Relaxed structures from a DFT study of Pd on Si's site in Si (Fd-3m)

They can include metastable forms and reference structures, such as a clean host or a free molecule. Learned potentials proposed many of the starting structures, and made any amorphous part.

A periodic cell (PdSi53, charge -2), relaxed in r2SCAN:
54
Lattice="8.1665 -8.1665 0 8.1665 0 8.1665 0 -8.1665 8.1665" pbc="T T T"
Si 4.762 -3.405 1.989
Si 7.641 -6.296 2.085
Si 1.891 -0.504 2.082
Si 8.855 -10.169 3.408
Si 6.146 -7.483 3.417
Si 3.413 -4.753 3.395
Si 4.766 -6.127 4.746
Si 2.036 -3.397 4.74
Si 7.485 -3.41 4.736
Si 4.759 -0.683 4.736
Si 7.472 -8.86 4.791
Si 10.228 -6.102 4.797
Si 8.909 -12.941 6.113
Si 11.582 -10.224 6.118
Si 8.851 -7.485 6.139
Si 3.395 -7.427 6.11
Si 6.107 -4.749 6.122
Si 6.113 -10.223 6.165
Si 7.511 -11.606 7.479
Si 10.222 -8.857 7.484
Si 4.732 -8.823 7.476
Si 2.057 -6.124 7.495
Si 7.477 -6.112 7.482
Si 12.968 -6.148 7.476
Si 4.761 -3.402 7.511
Si 10.184 -3.36 7.479
Si 7.462 -0.686 7.481
Pd 8.84 -15.657 8.715
Si 11.564 -12.941 8.797
Si 14.298 -10.198 8.796
Si 6.223 -13.03 8.867
Si 8.857 -10.226 8.854
Si 3.308 -10.106 8.866
Si 6.111 -7.477 8.853
Si 11.586 -7.491 8.856
Si 8.84 -4.745 8.854
Si 10.222 -11.603 10.204
Si 12.965 -8.856 10.203
Si 7.487 -8.848 10.196
Si 4.737 -6.111 10.206
Si 10.209 -6.121 10.2
Si 7.482 -3.36 10.202
Si 11.548 -15.646 11.585
Si 8.847 -12.962 11.577
Si 14.305 -12.93 11.561
Si 6.115 -10.22 11.552
Si 11.565 -10.201 11.563
Si 8.847 -7.486 11.574
Si 12.934 -11.568 12.924
Si 10.208 -8.846 12.943
Si 7.489 -6.122 12.942
Si 14.292 -15.709 14.264
Si 11.588 -12.909 14.336
Si 8.786 -10.202 14.271

A periodic cell (PdSi53), relaxed in r2SCAN:
54
Lattice="8.1665 -8.1665 0 8.1665 0 8.1665 0 -8.1665 8.1665" pbc="T T T"
Si 7.534 -6.194 1.95
Si 1.984 -0.62 1.948
Si 4.767 -3.399 2.03
Si 8.842 -10.186 3.347
Si 6.139 -7.491 3.35
Si 3.407 -4.76 3.39
Si 7.489 -8.843 4.73
Si 4.784 -6.121 4.733
Si 10.207 -6.126 4.734
Si 2.044 -3.387 4.735
Si 7.483 -3.411 4.745
Si 4.75 -0.684 4.741
Si 6.14 -10.196 6.113
Si 11.561 -10.204 6.112
Si 8.847 -7.486 6.104
Si 6.131 -4.77 6.113
Si 8.9 -12.922 6.164
Si 3.423 -7.43 6.159
Si 4.759 -3.406 7.448
Si 7.508 -11.547 7.473
Si 4.791 -8.825 7.471
Si 10.203 -8.842 7.472
Si 7.493 -6.128 7.472
Si 12.905 -6.139 7.476
Si 10.193 -3.422 7.477
Si 2.177 -6.007 7.593
Si 7.351 -0.797 7.631
Pd 8.847 -15.649 8.599
Si 6.139 -12.942 8.786
Si 3.394 -10.19 8.786
Si 11.654 -12.847 8.886
Si 14.195 -10.303 8.894
Si 8.856 -10.194 8.858
Si 6.141 -7.476 8.858
Si 11.553 -7.494 8.858
Si 8.839 -4.776 8.857
Si 10.229 -11.537 10.22
Si 12.892 -8.868 10.223
Si 7.5 -8.834 10.218
Si 4.799 -6.104 10.22
Si 10.197 -6.134 10.219
Si 7.467 -3.437 10.223
Si 11.551 -15.643 11.517
Si 8.856 -12.953 11.514
Si 14.315 -12.955 11.636
Si 6.126 -10.207 11.559
Si 11.542 -10.187 11.636
Si 8.848 -7.485 11.611
Si 12.931 -11.569 12.946
Si 10.193 -8.818 13.009
Si 7.51 -6.144 13.009
Si 14.283 -15.693 14.336
Si 11.555 -12.941 14.281
Si 8.81 -10.204 14.342

A periodic cell (PdSi53, atomic moments summing to 1 μB), relaxed in r2SCAN:
54
Lattice="8.1665 -8.1665 0 8.1665 0 8.1665 0 -8.1665 8.1665" pbc="T T T"
Si 4.764 -3.403 2.039
Si 7.536 -6.179 2.079
Si 1.996 -0.622 2.081
Si 8.835 -10.202 3.409
Si 6.125 -7.497 3.411
Si 3.4 -4.766 3.399
Si 7.483 -8.848 4.778
Si 4.76 -6.118 4.762
Si 10.215 -6.118 4.783
Si 2.049 -3.406 4.762
Si 7.477 -3.4 4.759
Si 4.767 -0.689 4.759
Si 8.852 -12.939 6.119
Si 6.12 -10.213 6.133
Si 11.575 -10.213 6.128
Si 3.396 -7.481 6.117
Si 8.848 -7.485 6.135
Si 6.118 -4.759 6.128
Si 7.496 -11.573 7.478
Si 4.761 -8.836 7.477
Si 10.213 -8.85 7.483
Si 2.052 -6.121 7.483
Si 7.484 -6.119 7.484
Si 12.936 -6.134 7.478
Si 4.763 -3.403 7.494
Si 10.199 -3.394 7.48
Si 7.47 -0.688 7.475
Pd 8.844 -15.657 8.8
Si 6.164 -12.968 8.833
Si 11.565 -12.938 8.822
Si 3.367 -10.167 8.834
Si 8.852 -10.213 8.848
Si 14.295 -10.202 8.822
Si 6.122 -7.482 8.848
Si 11.573 -7.487 8.849
Si 8.845 -4.758 8.849
Si 10.217 -11.579 10.194
Si 7.49 -8.845 10.197
Si 12.942 -8.849 10.194
Si 4.758 -6.117 10.196
Si 10.206 -6.125 10.199
Si 7.483 -3.387 10.194
Si 11.572 -15.634 11.58
Si 8.866 -12.933 11.576
Si 14.292 -12.923 11.56
Si 6.128 -10.205 11.562
Si 11.574 -10.209 11.559
Si 8.847 -7.486 11.566
Si 12.932 -11.567 12.922
Si 10.211 -8.846 12.917
Si 7.486 -6.121 12.918
Si 14.295 -15.654 14.278
Si 11.578 -12.92 14.303
Si 8.846 -10.202 14.28

A periodic cell (PdSi53, charge -1, atomic moments summing to 0.5 μB), relaxed in r2SCAN:
54
Lattice="8.1665 -8.1665 0 8.1665 0 8.1665 0 -8.1665 8.1665" pbc="T T T"
Si 7.584 -6.255 2.001
Si 4.765 -3.402 2.014
Si 1.929 -0.563 2
Si 8.853 -10.174 3.375
Si 6.146 -7.484 3.381
Si 3.408 -4.756 3.399
Si 4.778 -6.127 4.739
Si 2.036 -3.389 4.741
Si 7.491 -3.41 4.744
Si 4.754 -0.677 4.743
Si 7.481 -8.852 4.757
Si 10.214 -6.118 4.76
Si 8.91 -12.934 6.14
Si 6.127 -10.211 6.137
Si 11.572 -10.211 6.116
Si 8.846 -7.485 6.121
Si 3.409 -7.425 6.134
Si 6.123 -4.761 6.115
Si 7.51 -11.58 7.473
Si 4.76 -8.825 7.47
Si 10.209 -8.848 7.479
Si 2.131 -6.054 7.539
Si 7.486 -6.12 7.479
Si 12.935 -6.143 7.473
Si 4.764 -3.403 7.477
Si 10.189 -3.391 7.477
Si 7.405 -0.743 7.567
Pd 8.854 -15.643 8.646
Si 6.178 -12.986 8.828
Si 11.615 -12.889 8.847
Si 3.351 -10.149 8.828
Si 14.244 -10.251 8.853
Si 8.853 -10.211 8.856
Si 6.126 -7.481 8.855
Si 11.569 -7.491 8.856
Si 8.841 -4.759 8.857
Si 10.217 -11.573 10.213
Si 12.925 -8.859 10.217
Si 7.493 -8.841 10.211
Si 4.768 -6.113 10.213
Si 10.205 -6.127 10.212
Si 7.476 -3.399 10.216
Si 11.544 -15.651 11.545
Si 8.843 -12.966 11.539
Si 14.309 -12.946 11.598
Si 6.121 -10.212 11.562
Si 11.548 -10.196 11.599
Si 8.848 -7.485 11.595
Si 12.93 -11.57 12.933
Si 10.201 -8.831 12.979
Si 7.501 -6.133 12.979
Si 14.294 -15.701 14.306
Si 11.567 -12.928 14.305
Si 8.798 -10.195 14.313

A periodic cell (PdSi127, charge -2), relaxed in r2SCAN:
128
Lattice="10.8887 -10.8887 0 10.8887 0 10.8887 0 -10.8887 10.8887" pbc="T T T"
Si 7.53 -6.171 2.014
Si 4.72 -3.356 2.014
Si 10.347 -9.01 2.096
Si 1.908 -0.513 2.097
Si 11.569 -12.899 3.408
Si 8.858 -10.215 3.42
Si 6.139 -7.489 3.394
Si 3.399 -4.746 3.393
Si 4.77 -6.116 4.739
Si 7.48 -3.413 4.737
Si 10.195 -11.583 4.791
Si 7.489 -8.857 4.757
Si 12.949 -8.829 4.794
Si 10.221 -6.133 4.752
Si 2.03 -3.393 4.751
Si 4.764 -0.67 4.757
Si 11.575 -15.642 6.115
Si 14.29 -12.929 6.117
Si 6.136 -10.204 6.115
Si 11.571 -10.207 6.132
Si 3.413 -7.476 6.111
Si 8.849 -7.487 6.117
Si 6.125 -4.764 6.119
Si 8.839 -12.941 6.152
Si 10.208 -14.306 7.496
Si 7.475 -11.57 7.495
Si 12.933 -11.571 7.487
Si 4.777 -8.849 7.458
Si 10.208 -8.844 7.488
Si 15.667 -8.843 7.496
Si 2.038 -6.119 7.464
Si 7.489 -6.127 7.481
Si 12.934 -6.107 7.498
Si 4.76 -3.401 7.481
Si 10.212 -3.41 7.462
Si 7.471 -0.679 7.454
Si 11.626 -18.391 8.833
Si 14.296 -15.663 8.84
Si 17.021 -12.935 8.839
Si 3.404 -10.157 8.821
Si 6.117 -7.481 8.84
Si 8.843 -4.755 8.84
Si 8.859 -15.679 8.867
Si 6.106 -12.922 8.865
Si 11.573 -12.937 8.852
Si 8.843 -10.205 8.852
Si 14.298 -10.21 8.852
Si 11.568 -7.477 8.852
Si 10.237 -17.06 10.203
Si 7.486 -14.296 10.203
Si 12.935 -14.304 10.207
Si 10.209 -11.571 10.206
Si 15.663 -11.572 10.206
Si 4.728 -11.542 10.199
Si 18.413 -8.874 10.198
Si 2.074 -8.841 10.198
Si 7.477 -8.842 10.206
Si 12.933 -8.844 10.206
Si 4.772 -6.118 10.215
Si 10.206 -6.111 10.207
Si 15.655 -6.118 10.204
Si 7.479 -3.409 10.213
Si 12.902 -3.354 10.203
Si 10.172 -0.687 10.192
Pd 11.568 -21.099 11.456
Si 14.297 -18.377 11.521
Si 17.015 -15.652 11.547
Si 19.732 -12.927 11.52
Si 8.954 -18.488 11.585
Si 6.126 -15.652 11.574
Si 11.575 -15.674 11.569
Si 8.846 -12.934 11.57
Si 14.297 -12.936 11.565
Si 3.297 -12.816 11.585
Si 6.11 -10.204 11.569
Si 11.57 -10.207 11.57
Si 17.03 -10.212 11.569
Si 8.844 -7.479 11.565
Si 14.294 -7.481 11.57
Si 11.565 -4.741 11.569
Si 12.94 -17.045 12.919
Si 10.213 -14.302 12.921
Si 15.66 -14.299 12.924
Si 7.479 -11.567 12.921
Si 12.935 -11.573 12.925
Si 18.4 -11.577 12.92
Si 4.744 -8.836 12.921
Si 10.206 -8.842 12.925
Si 15.662 -8.849 12.921
Si 7.483 -6.113 12.924
Si 12.927 -6.113 12.921
Si 10.203 -3.365 12.918
Si 14.285 -21.086 14.31
Si 11.575 -18.402 14.298
Si 17.01 -18.375 14.282
Si 8.852 -15.671 14.28
Si 14.288 -15.664 14.28
Si 19.744 -15.637 14.279
Si 6.112 -12.927 14.282
Si 11.569 -12.935 14.287
Si 17.022 -12.926 14.281
Si 8.845 -10.209 14.287
Si 14.295 -10.207 14.287
Si 11.571 -7.48 14.287
Si 12.935 -14.296 15.646
Si 10.206 -11.572 15.646
Si 15.658 -11.571 15.647
Si 7.485 -8.843 15.647
Si 12.932 -8.845 15.647
Si 10.207 -6.116 15.646
Si 15.656 -17.012 15.652
Si 18.376 -14.29 15.652
Si 17.003 -21.097 17.003
Si 14.304 -18.36 17.043
Si 19.748 -18.382 17.015
Si 11.568 -15.663 17.004
Si 17.015 -15.651 17.019
Si 8.836 -12.943 16.997
Si 14.282 -12.92 17.015
Si 11.569 -10.209 17.01
Si 18.382 -17.019 18.374
Si 15.648 -14.284 18.374
Si 12.924 -11.561 18.386
Si 10.216 -8.854 18.385
Si 19.732 -21.147 19.704
Si 11.513 -12.915 19.718
Si 17.035 -18.38 19.755
Si 14.282 -15.623 19.757

A periodic cell (PdSi127), relaxed in r2SCAN:
128
Lattice="10.8887 -10.8887 0 10.8887 0 10.8887 0 -10.8887 10.8887" pbc="T T T"
Si 10.268 -8.934 1.964
Si 7.502 -6.141 2.038
Si 4.751 -3.386 2.038
Si 1.973 -0.605 1.964
Si 11.555 -12.899 3.354
Si 8.867 -10.226 3.361
Si 6.129 -7.488 3.398
Si 3.402 -4.759 3.398
Si 7.499 -8.857 4.738
Si 10.218 -6.142 4.734
Si 2.033 -3.387 4.735
Si 4.751 -0.671 4.737
Si 10.203 -11.574 4.755
Si 12.935 -8.844 4.756
Si 4.764 -6.125 4.76
Si 7.489 -3.402 4.76
Si 11.576 -15.647 6.123
Si 8.85 -12.931 6.129
Si 14.287 -12.926 6.099
Si 6.134 -10.203 6.122
Si 11.569 -10.21 6.112
Si 3.407 -7.483 6.132
Si 8.852 -7.492 6.1
Si 6.126 -4.763 6.115
Si 10.213 -14.292 7.485
Si 7.49 -11.566 7.484
Si 12.931 -11.571 7.472
Si 15.65 -8.85 7.485
Si 4.776 -8.839 7.489
Si 10.209 -8.847 7.472
Si 2.051 -6.122 7.495
Si 7.493 -6.132 7.467
Si 12.928 -6.126 7.486
Si 4.757 -3.398 7.467
Si 10.2 -3.402 7.501
Si 7.481 -0.69 7.496
Si 14.299 -15.641 8.849
Si 11.572 -12.925 8.844
Si 17 -12.939 8.848
Si 8.855 -10.206 8.844
Si 14.285 -10.211 8.844
Si 6.139 -7.48 8.848
Si 11.567 -7.492 8.844
Si 8.839 -4.776 8.849
Si 11.612 -18.383 8.901
Si 8.854 -15.65 8.852
Si 6.133 -12.927 8.85
Si 3.411 -10.168 8.89
Si 10.226 -17.005 10.209
Si 7.499 -14.282 10.212
Si 12.932 -14.284 10.208
Si 4.78 -11.554 10.206
Si 10.212 -11.567 10.209
Si 15.645 -11.571 10.207
Si 18.359 -8.86 10.208
Si 7.497 -8.845 10.207
Si 12.928 -8.849 10.208
Si 4.814 -6.077 10.197
Si 10.208 -6.131 10.207
Si 15.643 -6.133 10.214
Si 7.438 -3.451 10.198
Si 12.918 -3.413 10.211
Si 2.181 -8.731 10.319
Si 10.076 -0.794 10.345
Pd 11.574 -21.093 11.333
Si 8.878 -18.41 11.535
Si 3.375 -12.896 11.535
Si 14.401 -18.271 11.59
Si 6.127 -15.652 11.552
Si 17.014 -15.653 11.58
Si 11.579 -15.645 11.579
Si 19.625 -13.038 11.6
Si 8.856 -12.924 11.582
Si 14.289 -12.928 11.577
Si 6.137 -10.199 11.578
Si 11.57 -10.209 11.576
Si 17.002 -10.218 11.579
Si 8.852 -7.488 11.577
Si 14.284 -7.493 11.581
Si 11.561 -4.773 11.58
Si 12.953 -16.994 12.936
Si 10.217 -14.287 12.938
Si 15.648 -14.292 12.936
Si 7.493 -11.562 12.938
Si 12.929 -11.568 12.94
Si 18.345 -11.592 12.943
Si 15.647 -8.853 12.939
Si 4.791 -8.825 12.938
Si 10.211 -8.848 12.94
Si 7.489 -6.127 12.936
Si 12.925 -6.129 12.939
Si 10.188 -3.426 12.941
Si 14.267 -21.079 14.243
Si 11.586 -18.413 14.236
Si 17.034 -18.372 14.319
Si 8.851 -15.657 14.286
Si 19.734 -15.672 14.319
Si 14.293 -15.638 14.318
Si 6.124 -12.928 14.287
Si 11.572 -12.927 14.309
Si 16.99 -12.936 14.32
Si 8.853 -10.207 14.309
Si 14.287 -10.21 14.308
Si 11.568 -7.49 14.309
Si 15.656 -17.011 15.666
Si 12.932 -14.277 15.68
Si 18.372 -14.295 15.665
Si 10.213 -11.566 15.671
Si 15.638 -11.57 15.681
Si 12.928 -8.85 15.67
Si 7.503 -8.847 15.681
Si 10.208 -6.14 15.681
Si 17.008 -21.1 17.013
Si 14.29 -18.376 17.018
Si 11.566 -15.658 17.014
Si 17.014 -15.653 17.032
Si 8.845 -12.933 17.021
Si 11.57 -10.208 17.045
Si 19.758 -18.396 17.065
Si 14.271 -12.91 17.064
Si 18.379 -17.018 18.389
Si 15.65 -14.287 18.388
Si 12.912 -11.545 18.443
Si 10.232 -8.868 18.444
Si 17.007 -18.378 19.739
Si 14.287 -15.656 19.741
Si 19.739 -21.131 19.789
Si 11.536 -12.914 19.799

A periodic cell (PdSi127, charge -1, atomic moments summing to 0.5 μB), relaxed in r2SCAN:
128
Lattice="10.8887 -10.8887 0 10.8887 0 10.8887 0 -10.8887 10.8887" pbc="T T T"
Si 10.304 -8.976 2.024
Si 7.517 -6.157 2.025
Si 4.734 -3.37 2.025
Si 1.936 -0.562 2.024
Si 11.563 -12.901 3.382
Si 8.86 -10.219 3.39
Si 6.132 -7.488 3.394
Si 3.401 -4.754 3.393
Si 7.493 -8.856 4.745
Si 4.764 -6.123 4.75
Si 10.219 -6.138 4.74
Si 2.032 -3.391 4.741
Si 7.487 -3.404 4.749
Si 4.757 -0.671 4.744
Si 10.196 -11.581 4.77
Si 12.943 -8.837 4.771
Si 11.579 -15.643 6.116
Si 8.844 -12.935 6.14
Si 14.288 -12.926 6.104
Si 6.135 -10.2 6.114
Si 11.568 -10.209 6.114
Si 3.406 -7.483 6.118
Si 8.851 -7.491 6.105
Si 6.125 -4.763 6.113
Si 10.211 -14.3 7.487
Si 7.48 -11.566 7.486
Si 12.93 -11.569 7.475
Si 4.779 -8.843 7.469
Si 10.21 -8.847 7.476
Si 15.659 -8.848 7.487
Si 2.045 -6.118 7.475
Si 7.492 -6.129 7.471
Si 12.929 -6.116 7.488
Si 4.758 -3.398 7.471
Si 10.205 -3.405 7.481
Si 7.476 -0.685 7.474
Si 14.296 -15.649 8.843
Si 11.572 -12.93 8.844
Si 17.007 -12.935 8.842
Si 3.412 -10.159 8.849
Si 8.849 -10.206 8.844
Si 14.29 -10.21 8.844
Si 6.132 -7.482 8.842
Si 11.568 -7.486 8.844
Si 8.842 -4.768 8.844
Si 11.622 -18.382 8.861
Si 8.857 -15.664 8.857
Si 6.12 -12.923 8.856
Si 10.232 -17.034 10.201
Si 7.492 -14.29 10.205
Si 12.93 -14.293 10.207
Si 10.209 -11.569 10.206
Si 15.652 -11.568 10.207
Si 4.753 -11.547 10.198
Si 18.386 -8.867 10.199
Si 2.143 -8.77 10.246
Si 7.488 -8.847 10.207
Si 12.93 -8.847 10.206
Si 4.795 -6.095 10.201
Si 10.21 -6.123 10.207
Si 15.649 -6.125 10.206
Si 7.457 -3.431 10.202
Si 12.909 -3.383 10.203
Si 10.115 -0.749 10.267
Pd 11.576 -21.089 11.381
Si 8.916 -18.449 11.554
Si 14.356 -18.315 11.555
Si 6.126 -15.652 11.561
Si 11.576 -15.662 11.572
Si 17.014 -15.652 11.557
Si 19.671 -12.989 11.561
Si 3.335 -12.855 11.555
Si 8.85 -12.929 11.574
Si 14.293 -12.933 11.571
Si 6.12 -10.201 11.572
Si 11.57 -10.208 11.571
Si 17.019 -10.215 11.572
Si 8.847 -7.483 11.571
Si 14.29 -7.486 11.574
Si 11.562 -4.755 11.573
Si 12.945 -17.021 12.927
Si 10.215 -14.295 12.926
Si 15.655 -14.298 12.928
Si 7.485 -11.563 12.927
Si 12.931 -11.57 12.932
Si 18.371 -11.585 12.933
Si 15.655 -8.852 12.927
Si 4.766 -8.83 12.929
Si 10.208 -8.845 12.932
Si 7.483 -6.119 12.928
Si 12.925 -6.12 12.927
Si 10.194 -3.397 12.931
Si 14.273 -21.085 14.274
Si 11.577 -18.41 14.265
Si 17.021 -18.374 14.299
Si 8.851 -15.662 14.281
Si 14.289 -15.651 14.297
Si 19.738 -15.656 14.298
Si 6.118 -12.927 14.282
Si 11.57 -12.932 14.296
Si 17.004 -12.932 14.3
Si 8.847 -10.207 14.296
Si 14.293 -10.209 14.296
Si 11.569 -7.483 14.296
Si 15.655 -17.012 15.658
Si 12.933 -14.288 15.662
Si 18.374 -14.292 15.658
Si 10.215 -11.564 15.655
Si 15.648 -11.57 15.664
Si 12.926 -8.851 15.655
Si 7.492 -8.844 15.663
Si 10.207 -6.127 15.663
Si 17.006 -21.102 17.005
Si 14.295 -18.369 17.029
Si 19.752 -18.388 17.04
Si 11.563 -15.659 17.006
Si 17.014 -15.652 17.024
Si 8.845 -12.932 17.006
Si 14.276 -12.916 17.04
Si 11.57 -10.208 17.033
Si 18.38 -17.018 18.381
Si 15.649 -14.286 18.381
Si 12.921 -11.553 18.417
Si 10.223 -8.858 18.417
Si 19.735 -21.14 19.745
Si 17.019 -18.38 19.745
Si 14.283 -15.641 19.746
Si 11.524 -12.915 19.757

A periodic cell (PdSi127, charge -2), relaxed in r2SCAN:
128
Lattice="10.8887 -10.8887 0 10.8887 0 10.8887 0 -10.8887 10.8887" pbc="T T T"
Si 10.232 -8.958 1.984
Si 7.497 -6.146 2.021
Si 4.773 -3.401 2.028
Si 2.089 -0.628 2.11
Si 11.619 -12.904 3.408
Si 8.851 -10.197 3.399
Si 6.133 -7.487 3.4
Si 3.411 -4.75 3.403
Si 10.227 -6.151 4.745
Si 10.213 -11.571 4.755
Si 7.488 -8.857 4.761
Si 12.938 -8.853 4.755
Si 4.765 -6.125 4.756
Si 2.036 -3.404 4.77
Si 7.499 -3.414 4.754
Si 4.795 -0.681 4.79
Si 11.581 -15.656 6.125
Si 8.855 -12.927 6.125
Si 14.299 -12.935 6.126
Si 6.132 -10.208 6.118
Si 11.571 -10.208 6.121
Si 3.409 -7.485 6.123
Si 8.85 -7.487 6.117
Si 6.129 -4.766 6.122
Si 10.208 -14.303 7.485
Si 7.486 -11.571 7.487
Si 12.931 -11.572 7.484
Si 4.776 -8.855 7.472
Si 10.212 -8.845 7.485
Si 15.649 -8.841 7.484
Si 2.031 -6.136 7.481
Si 7.496 -6.122 7.485
Si 12.931 -6.106 7.491
Si 4.762 -3.412 7.49
Si 10.226 -3.383 7.493
Si 7.464 -0.68 7.457
Si 11.593 -18.405 8.842
Si 14.292 -15.674 8.844
Si 11.572 -12.939 8.846
Si 17.018 -12.934 8.841
Si 3.409 -10.192 8.834
Si 8.848 -10.205 8.848
Si 14.291 -10.208 8.846
Si 6.124 -7.484 8.839
Si 11.567 -7.474 8.848
Si 8.85 -4.743 8.843
Si 8.855 -15.669 8.854
Si 6.12 -12.924 8.857
Si 10.21 -17.057 10.205
Si 7.487 -14.301 10.205
Si 12.929 -14.311 10.206
Si 4.746 -11.566 10.214
Si 10.209 -11.575 10.207
Si 15.656 -11.572 10.205
Si 1.993 -8.93 10.187
Si 7.484 -8.843 10.209
Si 12.932 -8.839 10.206
Si 18.371 -8.839 10.194
Si 4.751 -6.15 10.219
Si 10.212 -6.102 10.21
Si 15.644 -6.103 10.205
Si 7.502 -3.38 10.219
Si 12.922 -3.337 10.224
Si 10.183 -0.533 10.172
Si 14.25 -18.441 11.533
Si 17.014 -15.652 11.548
Si 19.771 -12.859 11.531
Pd 11.614 -21.185 11.571
Si 8.869 -18.424 11.591
Si 6.135 -15.659 11.578
Si 11.566 -15.682 11.562
Si 3.395 -12.892 11.624
Si 8.848 -12.939 11.569
Si 14.291 -12.94 11.56
Si 6.119 -10.207 11.568
Si 11.569 -10.205 11.565
Si 17.016 -10.204 11.562
Si 8.847 -7.471 11.563
Si 14.29 -7.472 11.569
Si 11.57 -4.727 11.567
Si 12.921 -17.062 12.916
Si 10.21 -14.311 12.923
Si 15.65 -14.305 12.924
Si 7.485 -11.572 12.927
Si 12.932 -11.574 12.923
Si 18.381 -11.564 12.926
Si 4.749 -8.855 12.932
Si 10.207 -8.838 12.925
Si 15.654 -8.843 12.924
Si 7.488 -6.106 12.928
Si 12.929 -6.102 12.925
Si 10.225 -3.339 12.92
Si 11.545 -18.443 14.249
Si 14.337 -21.122 14.34
Si 17.009 -18.37 14.275
Si 8.851 -15.678 14.285
Si 14.276 -15.676 14.272
Si 19.75 -15.616 14.269
Si 6.13 -12.938 14.294
Si 11.566 -12.937 14.283
Si 17.011 -12.928 14.278
Si 8.847 -10.207 14.284
Si 14.289 -10.204 14.284
Si 11.571 -7.472 14.283
Si 15.649 -17.013 15.648
Si 12.929 -14.303 15.643
Si 18.374 -14.282 15.648
Si 10.207 -11.572 15.647
Si 15.652 -11.568 15.647
Si 7.482 -8.841 15.642
Si 12.929 -8.84 15.647
Si 10.207 -6.103 15.639
Si 17.017 -21.092 17.013
Si 14.281 -18.369 17.014
Si 19.737 -18.363 16.994
Si 11.558 -15.654 17.007
Si 17.01 -15.646 17.01
Si 8.848 -12.935 17.011
Si 14.281 -12.926 17.006
Si 11.566 -10.204 17.005
Si 18.372 -17.011 18.368
Si 15.648 -14.28 18.373
Si 12.929 -11.56 18.374
Si 10.198 -8.837 18.359
Si 19.687 -21.092 19.679
Si 17.002 -18.363 19.737
Si 14.272 -15.614 19.751
Si 11.538 -12.86 19.764

A periodic cell (PdSi127), relaxed in r2SCAN:
128
Lattice="10.8887 -10.8887 0 10.8887 0 10.8887 0 -10.8887 10.8887" pbc="T T T"
Si 7.485 -6.127 2.044
Si 4.752 -3.39 2.036
Si 2.001 -0.615 1.972
Si 10.222 -8.871 2.055
Si 11.558 -12.896 3.36
Si 8.846 -10.214 3.4
Si 6.122 -7.487 3.403
Si 3.396 -4.756 3.397
Si 2.035 -3.383 4.743
Si 4.749 -0.673 4.747
Si 10.206 -11.569 4.761
Si 7.485 -8.846 4.762
Si 12.931 -8.844 4.762
Si 4.76 -6.118 4.761
Si 10.209 -6.127 4.76
Si 7.48 -3.4 4.76
Si 11.572 -15.646 6.122
Si 8.853 -12.934 6.128
Si 14.283 -12.922 6.112
Si 6.129 -10.21 6.126
Si 11.57 -10.209 6.121
Si 3.405 -7.484 6.129
Si 8.851 -7.49 6.121
Si 6.124 -4.762 6.123
Si 10.212 -14.295 7.491
Si 7.492 -11.569 7.487
Si 12.928 -11.568 7.485
Si 15.654 -8.851 7.492
Si 4.776 -8.842 7.483
Si 10.211 -8.849 7.486
Si 2.046 -6.125 7.493
Si 7.489 -6.126 7.481
Si 12.929 -6.129 7.488
Si 4.757 -3.397 7.475
Si 10.204 -3.409 7.485
Si 7.48 -0.686 7.487
Si 14.294 -15.647 8.846
Si 11.572 -12.931 8.849
Si 17.006 -12.933 8.845
Si 8.851 -10.208 8.849
Si 14.29 -10.211 8.85
Si 6.133 -7.485 8.849
Si 11.568 -7.488 8.85
Si 8.846 -4.768 8.848
Si 11.591 -18.397 8.883
Si 8.859 -15.662 8.859
Si 6.136 -12.933 8.852
Si 3.418 -10.203 8.858
Si 10.222 -17.024 10.222
Si 7.496 -14.294 10.213
Si 12.934 -14.29 10.212
Si 4.779 -11.566 10.209
Si 10.213 -11.568 10.21
Si 15.649 -11.573 10.212
Si 12.928 -8.851 10.211
Si 18.381 -8.861 10.22
Si 2.137 -8.819 10.248
Si 7.494 -8.844 10.212
Si 4.787 -6.103 10.201
Si 10.207 -6.128 10.212
Si 15.653 -6.133 10.214
Si 7.464 -3.422 10.2
Si 12.926 -3.408 10.209
Si 10.162 -0.759 10.238
Pd 11.53 -21.058 11.472
Si 8.86 -18.391 11.576
Si 14.338 -18.337 11.582
Si 11.576 -15.652 11.575
Si 17.015 -15.653 11.582
Si 6.121 -15.649 11.567
Si 19.695 -12.971 11.579
Si 3.384 -12.906 11.553
Si 8.853 -12.928 11.574
Si 14.292 -12.932 11.578
Si 6.134 -10.203 11.574
Si 11.57 -10.209 11.577
Si 17.008 -10.214 11.575
Si 8.85 -7.485 11.579
Si 14.287 -7.49 11.575
Si 11.565 -4.766 11.573
Si 12.937 -17.011 12.935
Si 10.214 -14.29 12.935
Si 15.652 -14.293 12.94
Si 7.493 -11.565 12.934
Si 12.931 -11.57 12.939
Si 18.367 -11.576 12.935
Si 15.648 -8.851 12.936
Si 4.783 -8.835 12.937
Si 10.21 -8.847 12.94
Si 7.489 -6.125 12.941
Si 12.925 -6.128 12.934
Si 10.198 -3.411 12.934
Si 14.273 -21.079 14.259
Si 11.572 -18.381 14.285
Si 17.027 -18.373 14.309
Si 8.848 -15.653 14.29
Si 14.292 -15.651 14.303
Si 19.738 -15.659 14.307
Si 6.119 -12.923 14.285
Si 11.571 -12.931 14.302
Si 17.01 -12.932 14.303
Si 8.85 -10.207 14.303
Si 14.29 -10.21 14.302
Si 11.569 -7.486 14.303
Si 15.656 -17.013 15.662
Si 12.933 -14.289 15.666
Si 18.374 -14.294 15.662
Si 10.212 -11.568 15.664
Si 15.649 -11.572 15.665
Si 7.496 -8.845 15.671
Si 12.93 -8.848 15.664
Si 10.207 -6.131 15.67
Si 17.008 -21.097 17.01
Si 14.295 -18.378 17.017
Si 19.748 -18.384 17.044
Si 11.568 -15.655 17.015
Si 17.017 -15.655 17.027
Si 8.845 -12.931 17.016
Si 14.288 -12.926 17.036
Si 11.572 -10.209 17.03
Si 18.379 -17.018 18.391
Si 15.654 -14.293 18.388
Si 12.926 -11.564 18.402
Si 10.221 -8.86 18.409
Si 17.02 -18.385 19.748
Si 14.292 -15.659 19.742
Si 19.745 -21.117 19.759
Si 11.559 -12.934 19.751
